Relaxed structures: Ga2Al5As2Sb5

A uniaxial stress strained Ga2Al5As2Sb5 along [0001]. Positive strain is tensile. Indices refer to the conventional cell of the ordered crystal (R3m). The atoms and the rest of the lattice relaxed, so that the only stress is the imposed one.

Ga2Al5As2Sb5 (R3m), relaxed in HSE06 (our DFT code):
{"group": "R3m", "cell": {"a": 4.259, "c": 73.132}, "sites": [["Al", "3a", 0, 0, 0.1443], ["Al", "3a", 0, 0, 0.2867], ["Al", "3a", 0, 0, 0.5707], ["Al", "3a", 0, 0, 0.7128], ["Al", "3a", 0, 0, 0.8547], ["As", "3a", 0, 0, 0.0363], ["As", "3a", 0, 0, 0.1781], ["Ga", "3a", 0, 0, 0.0025], ["Ga", "3a", 0, 0, 0.4286], ["Sb", "3a", 0, 0, 0.3231], ["Sb", "3a", 0, 0, 0.4648], ["Sb", "3a", 0, 0, 0.6071], ["Sb", "3a", 0, 0, 0.7493], ["Sb", "3a", 0, 0, 0.8911]]}

Ga2Al5As2Sb5 (R3m), relaxed in LDA (VASP):
{"group": "R3m", "cell": {"a": 4.225, "c": 72.506}, "sites": [["Al", "3a", 0, 0, 0.1442], ["Al", "3a", 0, 0, 0.2869], ["Al", "3a", 0, 0, 0.5707], ["Al", "3a", 0, 0, 0.7127], ["Al", "3a", 0, 0, 0.8545], ["As", "3a", 0, 0, 0.0364], ["As", "3a", 0, 0, 0.178], ["Ga", "3a", 0, 0, 0.0027], ["Ga", "3a", 0, 0, 0.4285], ["Sb", "3a", 0, 0, 0.3234], ["Sb", "3a", 0, 0, 0.4645], ["Sb", "3a", 0, 0, 0.6072], ["Sb", "3a", 0, 0, 0.7493], ["Sb", "3a", 0, 0, 0.891]]}

Ga2Al5As2Sb5 (R3m), -1.2% uniaxial strain along [0001], relaxed in HSE06 (our DFT code):
{"group": "R3m", "cell": {"a": 4.27, "c": 72.255}, "sites": [["Al", "3a", 0, 0, 0.1442], ["Al", "3a", 0, 0, 0.2865], ["Al", "3a", 0, 0, 0.5706], ["Al", "3a", 0, 0, 0.7127], ["Al", "3a", 0, 0, 0.8546], ["As", "3a", 0, 0, 0.0364], ["As", "3a", 0, 0, 0.1783], ["Ga", "3a", 0, 0, 0.0024], ["Ga", "3a", 0, 0, 0.4285], ["Sb", "3a", 0, 0, 0.3232], ["Sb", "3a", 0, 0, 0.4649], ["Sb", "3a", 0, 0, 0.6072], ["Sb", "3a", 0, 0, 0.7494], ["Sb", "3a", 0, 0, 0.8912]]}

Ga2Al5As2Sb5 (R3m), -1.2% uniaxial strain along [0001], relaxed in PBEsol (our DFT code):
{"group": "R3m", "cell": {"a": 4.261, "c": 72.028}, "sites": [["Al", "3a", 0, 0, 0.1456], ["Al", "3a", 0, 0, 0.2874], ["Al", "3a", 0, 0, 0.4294], ["Al", "3a", 0, 0, 0.7134], ["Al", "3a", 0, 0, 0.8558], ["As", "3a", 0, 0, 0.8217], ["As", "3a", 0, 0, 0.9635], ["Ga", "3a", 0, 0, 0.5716], ["Ga", "3a", 0, 0, 0.9975], ["Sb", "3a", 0, 0, 0.1088], ["Sb", "3a", 0, 0, 0.2506], ["Sb", "3a", 0, 0, 0.3927], ["Sb", "3a", 0, 0, 0.5352], ["Sb", "3a", 0, 0, 0.6767]]}

Ga2Al5As2Sb5 (R3m), -1.2% uniaxial strain along [0001], relaxed in r2SCAN (our DFT code):
{"group": "R3m", "cell": {"a": 4.271, "c": 72.249}, "sites": [["Al", "3a", 0, 0, 0.1442], ["Al", "3a", 0, 0, 0.2866], ["Al", "3a", 0, 0, 0.5706], ["Al", "3a", 0, 0, 0.7126], ["Al", "3a", 0, 0, 0.8545], ["As", "3a", 0, 0, 0.0364], ["As", "3a", 0, 0, 0.1782], ["Ga", "3a", 0, 0, 0.0025], ["Ga", "3a", 0, 0, 0.4285], ["Sb", "3a", 0, 0, 0.3233], ["Sb", "3a", 0, 0, 0.4648], ["Sb", "3a", 0, 0, 0.6073], ["Sb", "3a", 0, 0, 0.7494], ["Sb", "3a", 0, 0, 0.8912]]}

Ga2Al5As2Sb5 (R3m), +1.2% uniaxial strain along [0001], relaxed in HSE06 (our DFT code):
{"group": "R3m", "cell": {"a": 4.25, "c": 74.01}, "sites": [["Al", "3a", 0, 0, 0.1453], ["Al", "3a", 0, 0, 0.2871], ["Al", "3a", 0, 0, 0.4292], ["Al", "3a", 0, 0, 0.7132], ["Al", "3a", 0, 0, 0.8556], ["As", "3a", 0, 0, 0.822], ["As", "3a", 0, 0, 0.9638], ["Ga", "3a", 0, 0, 0.5713], ["Ga", "3a", 0, 0, 0.9974], ["Sb", "3a", 0, 0, 0.1089], ["Sb", "3a", 0, 0, 0.2508], ["Sb", "3a", 0, 0, 0.393], ["Sb", "3a", 0, 0, 0.5353], ["Sb", "3a", 0, 0, 0.677]]}

Ga2Al5As2Sb5 (R3m), +1.2% uniaxial strain along [0001], relaxed in PBEsol (our DFT code):
{"group": "R3m", "cell": {"a": 4.239, "c": 73.778}, "sites": [["Al", "3a", 0, 0, 0.1443], ["Al", "3a", 0, 0, 0.2869], ["Al", "3a", 0, 0, 0.5708], ["Al", "3a", 0, 0, 0.7128], ["Al", "3a", 0, 0, 0.8546], ["As", "3a", 0, 0, 0.0362], ["As", "3a", 0, 0, 0.178], ["Ga", "3a", 0, 0, 0.0027], ["Ga", "3a", 0, 0, 0.4286], ["Sb", "3a", 0, 0, 0.3232], ["Sb", "3a", 0, 0, 0.4646], ["Sb", "3a", 0, 0, 0.6071], ["Sb", "3a", 0, 0, 0.7492], ["Sb", "3a", 0, 0, 0.891]]}

Ga2Al5As2Sb5 (R3m), +1.2% uniaxial strain along [0001], relaxed in r2SCAN (our DFT code):
{"group": "R3m", "cell": {"a": 4.251, "c": 74.004}, "sites": [["Al", "3a", 0, 0, 0.1443], ["Al", "3a", 0, 0, 0.2868], ["Al", "3a", 0, 0, 0.5708], ["Al", "3a", 0, 0, 0.7128], ["Al", "3a", 0, 0, 0.8547], ["As", "3a", 0, 0, 0.0362], ["As", "3a", 0, 0, 0.1779], ["Ga", "3a", 0, 0, 0.0026], ["Ga", "3a", 0, 0, 0.4287], ["Sb", "3a", 0, 0, 0.3231], ["Sb", "3a", 0, 0, 0.4646], ["Sb", "3a", 0, 0, 0.6071], ["Sb", "3a", 0, 0, 0.7492], ["Sb", "3a", 0, 0, 0.891]]}

Ga2Al5As2Sb5 (R3m), +2.4% uniaxial strain along [0001], relaxed in HSE06 (our DFT code):
{"group": "R3m", "cell": {"a": 4.24, "c": 74.887}, "sites": [["Al", "3a", 0, 0, 0.1445], ["Al", "3a", 0, 0, 0.2868], ["Al", "3a", 0, 0, 0.5709], ["Al", "3a", 0, 0, 0.7129], ["Al", "3a", 0, 0, 0.8548], ["As", "3a", 0, 0, 0.0361], ["As", "3a", 0, 0, 0.1779], ["Ga", "3a", 0, 0, 0.0026], ["Ga", "3a", 0, 0, 0.4288], ["Sb", "3a", 0, 0, 0.323], ["Sb", "3a", 0, 0, 0.4646], ["Sb", "3a", 0, 0, 0.607], ["Sb", "3a", 0, 0, 0.7491], ["Sb", "3a", 0, 0, 0.891]]}

Ga2Al5As2Sb5 (R3m), +2.4% uniaxial strain along [0001], relaxed in PBEsol (our DFT code):
{"group": "R3m", "cell": {"a": 4.229, "c": 74.652}, "sites": [["Al", "3a", 0, 0, 0.1453], ["Al", "3a", 0, 0, 0.2871], ["Al", "3a", 0, 0, 0.4291], ["Al", "3a", 0, 0, 0.713], ["Al", "3a", 0, 0, 0.8556], ["As", "3a", 0, 0, 0.8221], ["As", "3a", 0, 0, 0.9639], ["Ga", "3a", 0, 0, 0.5713], ["Ga", "3a", 0, 0, 0.9973], ["Sb", "3a", 0, 0, 0.1091], ["Sb", "3a", 0, 0, 0.2509], ["Sb", "3a", 0, 0, 0.393], ["Sb", "3a", 0, 0, 0.5355], ["Sb", "3a", 0, 0, 0.6769]]}

Ga2Al5As2Sb5 (R3m), +2.4% uniaxial strain along [0001], relaxed in r2SCAN (our DFT code):
{"group": "R3m", "cell": {"a": 4.241, "c": 74.881}, "sites": [["Al", "3a", 0, 0, 0.1452], ["Al", "3a", 0, 0, 0.2871], ["Al", "3a", 0, 0, 0.4291], ["Al", "3a", 0, 0, 0.7131], ["Al", "3a", 0, 0, 0.8556], ["As", "3a", 0, 0, 0.8222], ["As", "3a", 0, 0, 0.9639], ["Ga", "3a", 0, 0, 0.5713], ["Ga", "3a", 0, 0, 0.9973], ["Sb", "3a", 0, 0, 0.1091], ["Sb", "3a", 0, 0, 0.2508], ["Sb", "3a", 0, 0, 0.393], ["Sb", "3a", 0, 0, 0.5354], ["Sb", "3a", 0, 0, 0.6769]]}

Ga2Al5As2Sb5 (R3m), +2.4% uniaxial strain along [0001], relaxed in LDA (VASP):
{"group": "R3m", "cell": {"a": 4.204, "c": 74.247}, "sites": [["Al", "3a", 0, 0, 0.1453], ["Al", "3a", 0, 0, 0.2871], ["Al", "3a", 0, 0, 0.4291], ["Al", "3a", 0, 0, 0.7129], ["Al", "3a", 0, 0, 0.8557], ["As", "3a", 0, 0, 0.8222], ["As", "3a", 0, 0, 0.9639], ["Ga", "3a", 0, 0, 0.5713], ["Ga", "3a", 0, 0, 0.9972], ["Sb", "3a", 0, 0, 0.1091], ["Sb", "3a", 0, 0, 0.2508], ["Sb", "3a", 0, 0, 0.3929], ["Sb", "3a", 0, 0, 0.5357], ["Sb", "3a", 0, 0, 0.6767]]}

Ga2Al5As2Sb5 (R3m), +2.4% uniaxial strain along [0001], other dimensions held, relaxed in HSE06 (our DFT code):
{"group": "R3m", "cell": {"a": 4.259, "c": 74.887}, "sites": [["Al", "3a", 0, 0, 0.1444], ["Al", "3a", 0, 0, 0.2868], ["Al", "3a", 0, 0, 0.5708], ["Al", "3a", 0, 0, 0.7129], ["Al", "3a", 0, 0, 0.8548], ["As", "3a", 0, 0, 0.0361], ["As", "3a", 0, 0, 0.1779], ["Ga", "3a", 0, 0, 0.0026], ["Ga", "3a", 0, 0, 0.4287], ["Sb", "3a", 0, 0, 0.323], ["Sb", "3a", 0, 0, 0.4647], ["Sb", "3a", 0, 0, 0.607], ["Sb", "3a", 0, 0, 0.7492], ["Sb", "3a", 0, 0, 0.891]]}

Ga2Al5As2Sb5 (R3m), +2.4% uniaxial strain along [0001], other dimensions held, relaxed in PBEsol (our DFT code):
{"group": "R3m", "cell": {"a": 4.249, "c": 74.652}, "sites": [["Al", "3a", 0, 0, 0.1444], ["Al", "3a", 0, 0, 0.2869], ["Al", "3a", 0, 0, 0.5708], ["Al", "3a", 0, 0, 0.7129], ["Al", "3a", 0, 0, 0.8547], ["As", "3a", 0, 0, 0.0361], ["As", "3a", 0, 0, 0.1779], ["Ga", "3a", 0, 0, 0.0027], ["Ga", "3a", 0, 0, 0.4287], ["Sb", "3a", 0, 0, 0.3231], ["Sb", "3a", 0, 0, 0.4645], ["Sb", "3a", 0, 0, 0.607], ["Sb", "3a", 0, 0, 0.7492], ["Sb", "3a", 0, 0, 0.891]]}

Ga2Al5As2Sb5 (R3m), +2.4% uniaxial strain along [0001], other dimensions held, relaxed in r2SCAN (our DFT code):
{"group": "R3m", "cell": {"a": 4.26, "c": 74.881}, "sites": [["Al", "3a", 0, 0, 0.1453], ["Al", "3a", 0, 0, 0.2871], ["Al", "3a", 0, 0, 0.4292], ["Al", "3a", 0, 0, 0.7131], ["Al", "3a", 0, 0, 0.8556], ["As", "3a", 0, 0, 0.8221], ["As", "3a", 0, 0, 0.9639], ["Ga", "3a", 0, 0, 0.5713], ["Ga", "3a", 0, 0, 0.9973], ["Sb", "3a", 0, 0, 0.109], ["Sb", "3a", 0, 0, 0.2508], ["Sb", "3a", 0, 0, 0.393], ["Sb", "3a", 0, 0, 0.5354], ["Sb", "3a", 0, 0, 0.6769]]}
